Relaxed structures: SnS2

In a sheet of SnS2, every S atom was replaced by O, Se or Te. Each began in the structure of SnS2, and the atoms and the in-plane lattice relaxed within its symmetry.

A sheet of SnTe2, relaxed in PBEsol (VASP):
3
Lattice="4.045 0 0 -2.0225 3.5031 0 0 0 16.394" pbc="T T F"
Te 0 0 6.419
Sn 2.023 1.168 8.197
Te 0 2.335 9.975

A sheet of SnSe2, held on the lattice of SnS2, relaxed in PBEsol (VASP):
3
Lattice="3.6439 0 0 -1.822 3.1557 0 0 0 15.9578" pbc="T T F"
Se 0 0 6.338
Sn 1.822 1.052 7.979
Se 0 2.104 9.621
